Tetragonal Sn5S4Te from first principles

Sn5S4Te was modelled from Pb5S4Te (I4/m; itself made from PbS by substitution) by replacing Pb by Sn.

Method
PBEsol: plane-wave DFT (GPAW), gave the structure
SevenNet-l3i5: machine-learned potential, relaxed for itself
rVV10: plane-wave DFT (VASP), relaxed for itself

Computing times, on virtual CPUs of a shared server
Method | k-points | One run
PBEsol (GPAW) | 6×6×6 | 2.2 min on 4 CPUs
rVV10 (VASP) | 6×6×6 | not given
SevenNet-l3i5 | n/a | under 1 s on 1 CPU
One run is the wall time to compute the 10-atom cell from scratch, at fixed geometry with those k-points, plus any analysis of its bands, orbitals and charges, which differs between methods.

A machine-learned potential finds that this structure, once disturbed, distorts and gains at least 20 meV per atom. The formation energy's elemental references include the S8 molecule.

Structure
The crystal is tetragonal (I4/m). Its primitive cell in POSCAR format:
Sn5S4Te
1.0
4.6219 -4.6219 -2.9399
-4.6219 4.6219 -2.9399
4.6219 4.6219 2.9399
S Te Sn
4 1 5
Direct
0.89 0.2921 0.1821
0.2921 0.11 0.402
0.7079 0.89 0.598
0.11 0.7079 0.8179
0.5 0.5 0
0.3876 0.8141 0.2017
0.8141 0.6124 0.4265
0.1859 0.3876 0.5735
0.6124 0.1859 0.7983
0 0 0

Properties
Property | PBEsol | SevenNet-l3i5 | rVV10
Formation energy (eV/atom) | −0.393 | −0.364 | n/a
Volume per atom (Å³) | 25.12 | 26.32 | 27.36

It has no band gap in PBEsol.

Stability
At 0 K, SevenNet-l3i5 finds it unstable, with imaginary vibration at the zone centre (down to 86i cm⁻¹).